Relaxed structures: Na5Cl4Br

Biaxial strain was applied to Na5Cl4Br in the (0001) plane. Positive strain is tensile. Indices refer to the conventional cell of the ordered crystal (R-3m). On the cubic axes of the simpler crystal in which Cl and Br aren't told apart, (0001) is of the type {111}. The atoms and the rest of the lattice relaxed, so that the only stress is the imposed one.

Na5Cl4Br (R-3m), -2.4% biaxial strain in the (0001) plane, relaxed in PBEsol (VASP):
{"group": "R-3m", "cell": {"a": 3.906, "c": 50.053}, "sites": [["Br", "3b", 0, 0, 0.5], ["Cl", "6c", 0, 0, 0.0979], ["Cl", "6c", 0, 0, 0.3007], ["Na", "3a", 0, 0, 0], ["Na", "6c", 0, 0, 0.2029], ["Na", "6c", 0, 0, 0.3986]]}

Na5Cl4Br (R-3m), -1.2% biaxial strain in the (0001) plane, relaxed in PBEsol (VASP):
{"group": "R-3m", "cell": {"a": 3.954, "c": 49.541}, "sites": [["Br", "3b", 0, 0, 0.5], ["Cl", "6c", 0, 0, 0.0978], ["Cl", "6c", 0, 0, 0.3007], ["Na", "3a", 0, 0, 0], ["Na", "6c", 0, 0, 0.2029], ["Na", "6c", 0, 0, 0.3986]]}

Na5Cl4Br (R-3m), +1.2% biaxial strain in the (0001) plane, relaxed in PBEsol (VASP):
{"group": "R-3m", "cell": {"a": 4.05, "c": 48.496}, "sites": [["Br", "3b", 0, 0, 0.5], ["Cl", "6c", 0, 0, 0.0978], ["Cl", "6c", 0, 0, 0.3008], ["Na", "3a", 0, 0, 0], ["Na", "6c", 0, 0, 0.2029], ["Na", "6c", 0, 0, 0.3985]]}

Na5Cl4Br (R-3m), +2.4% biaxial strain in the (0001) plane, relaxed in PBEsol (VASP):
{"group": "R-3m", "cell": {"a": 4.098, "c": 47.968}, "sites": [["Br", "3b", 0, 0, 0.5], ["Cl", "6c", 0, 0, 0.0978], ["Cl", "6c", 0, 0, 0.3008], ["Na", "3a", 0, 0, 0], ["Na", "6c", 0, 0, 0.2029], ["Na", "6c", 0, 0, 0.3985]]}

Na5Cl4Br (R-3m), +2.4% biaxial strain in the (0001) plane, other dimensions held, relaxed in PBEsol (VASP):
{"group": "R-3m", "cell": {"a": 4.098, "c": 49.022}, "sites": [["Br", "3b", 0, 0, 0.5], ["Cl", "6c", 0, 0, 0.0978], ["Cl", "6c", 0, 0, 0.3007], ["Na", "3a", 0, 0, 0], ["Na", "6c", 0, 0, 0.2028], ["Na", "6c", 0, 0, 0.3985]]}
